Relaxed structures: GaAl2P3

In strained GaAl2P3, one Ga atom in 5 was replaced by Si, Ge or Sn. All runs used one cell of 30 atoms, in which the atoms and the lattice normal to the strained plane relaxed.

GaAl2P3 (Imm2), under -2% of biaxial strain in the (100) plane ({110} on the underlying cubic axes), relaxed in PBEsol (VASP):
{"group": "Imm2", "cell": {"a": 3.785, "b": 3.915, "c": 16.041}, "sites": [["Al", "2b", 0, 0.5, 0.3345], ["Al", "2b", 0, 0.5, 0.6674], ["Ga", "2b", 0, 0.5, 0.0009], ["P", "2a", 0, 0, 0.0822], ["P", "2a", 0, 0, 0.416], ["P", "2a", 0, 0, 0.749]]}

Si substituting for Ga in GaAl2P3 (Imm2), under -2% of biaxial strain in the (100) plane ({110} on the underlying cubic axes), 1 in 5, relaxed in PBEsol (VASP):
30
Lattice="7.5789 0 -3.9199 -3.7682 0 -7.799 -5.6736 8.0203 -1.9396" pbc="T T T"
Al -0.011 5.363 -11.694
P 0.021 1.312 -9.759
P 3.801 1.281 -9.833
Al 1.899 2.69 -9.8
P -3.798 6.67 -9.752
P 0.021 6.682 -9.759
Ga -1.892 8.014 -9.768
Al -1.857 2.69 -9.718
P -7.614 6.706 -9.739
Si -3.768 0.011 -7.799
Ga 0 0.038 -7.791
P -5.676 4.022 -7.812
P -1.86 4.022 -7.786
P 1.924 3.97 -7.828
Al -3.768 5.368 -7.799
Al 0.053 5.363 -7.824
P 3.798 1.32 -5.89
Al -1.876 2.687 -5.862
Al 1.905 2.687 -5.859
P 0.077 6.706 -5.859
P 0.012 1.32 -5.829
P -3.739 6.67 -5.846
Ga -5.644 8.014 -5.83
Ga 3.811 0.038 -3.928
P -1.884 3.991 -3.9
P 1.886 3.97 -3.891
Al -3.786 5.36 -3.902
Al 0.018 5.36 -3.897
P 0.01 1.281 -1.885
Al -1.892 2.687 -1.937

Ge substituting for Ga in GaAl2P3 (Imm2), under -2% of biaxial strain in the (100) plane ({110} on the underlying cubic axes), 1 in 5, relaxed in PBEsol (VASP):
30
Lattice="7.572 0 -3.9399 -3.7821 0 -7.8724 -5.677 8.0203 -1.9662" pbc="T T T"
Al -0.016 5.362 -11.798
Al 1.883 2.695 -9.851
P 0.004 1.313 -9.842
P 3.786 1.314 -9.81
Al -1.876 2.695 -9.833
P -7.572 6.665 -9.84
P -3.795 6.666 -9.835
P 0.004 6.665 -9.842
Ge -3.782 0.036 -7.872
Ga 0.005 0.037 -7.875
Ga 3.783 -0.001 -7.851
P -5.68 3.998 -7.878
P -1.884 3.998 -7.867
P 1.904 3.978 -7.877
Al -3.782 5.366 -7.872
Al 0.024 5.362 -7.887
P 0 1.314 -5.906
P 3.79 1.314 -5.907
Al -1.881 2.696 -5.901
Al 1.895 2.68 -5.906
P -3.769 6.666 -5.91
P 0.008 6.665 -5.905
Ga 0.007 -0.001 -3.962
Al -3.794 5.371 -3.952
Ga 3.785 0.037 -3.937
P -1.891 4.003 -3.936
P 1.886 3.978 -3.936
Al 0.012 5.371 -3.921
P 0.003 1.314 -2.002
Al -1.901 2.696 -1.972

Sn substituting for Ga in GaAl2P3 (Imm2), under -2% of biaxial strain in the (100) plane ({110} on the underlying cubic axes), 1 in 5, relaxed in PBEsol (VASP):
30
Lattice="7.5668 0 -3.9791 -3.7925 0 -7.9754 -5.6796 8.0203 -1.9981" pbc="T T T"
Al 0.001 5.347 -11.945
P -0.009 1.309 -9.965
Al -1.879 2.716 -9.996
P -7.484 6.597 -9.978
P -0.009 6.638 -9.965
P -3.779 6.657 -9.954
Al 1.861 2.716 -9.934
Ga -1.888 8.012 -9.874
P 3.781 1.383 -9.767
Ga 0.032 0.035 -7.993
Sn -3.792 0.105 -7.975
P -5.671 3.962 -7.968
P -1.914 3.962 -7.983
Al -0.019 5.347 -7.985
Al -3.792 5.363 -7.975
P 1.879 3.99 -7.949
Ga -5.697 8.012 -6.077
P -0.009 1.305 -6.019
Al -1.867 2.72 -5.964
Al 1.887 2.679 -5.977
P -0.101 6.597 -5.973
P -3.806 6.657 -5.997
P 3.783 1.305 -5.935
Ga 3.742 0.035 -3.961
P -1.896 4.012 -3.988
P 1.895 3.99 -4.006
Al -3.8 5.37 -4.023
Al 0.007 5.37 -3.952
P -0.006 1.383 -2.187
Al -1.925 2.72 -2.012
